Relaxed structures: HfNi5

Shear strain was applied to HfNi5 between [110] and [001]. The strain is the decrease of the right angle between them, in hundredths of a radian. Only the atoms relaxed in the strained cells.

HfNi5 (F-43m), +1.5% shear strain between [110] and [001], relaxed in PBEsol (VASP):
{"group": "Cm", "cell": {"a": 8.0, "b": 4.652, "c": 4.652, "beta": 124.69}, "sites": [["Hf", "2a", 0, 0.5, 0.4992], ["Ni", "2a", 0.1239, 0, 0.3724], ["Ni", "2a", 0.1243, 0, 0.8764], ["Ni", "2a", 0.2499, 0.5, 0.249], ["Ni", "4b", 0.3759, 0.2518, 0.8765]]}

HfNi5 (F-43m), +3% shear strain between [110] and [001], relaxed in PBEsol (VASP):
{"group": "Cm", "cell": {"a": 7.944, "b": 4.652, "c": 4.652, "beta": 124.11}, "sites": [["Hf", "2a", 0, 0.5, 0.4985], ["Ni", "2a", 0.1238, 0, 0.3725], ["Ni", "2a", 0.1244, 0, 0.8768], ["Ni", "2a", 0.2498, 0.5, 0.2478], ["Ni", "4b", 0.376, 0.2518, 0.8772]]}

HfNi5 (F-43m), +4.5% shear strain between [110] and [001], relaxed in PBEsol (VASP):
{"group": "Cm", "cell": {"a": 7.887, "b": 4.652, "c": 4.653, "beta": 123.54}, "sites": [["Hf", "2a", 0.0001, 0.5, 0.4978], ["Ni", "2a", 0.1236, 0, 0.3726], ["Ni", "2a", 0.1246, 0, 0.8773], ["Ni", "2a", 0.2495, 0.5, 0.2465], ["Ni", "4b", 0.3761, 0.2518, 0.8779]]}
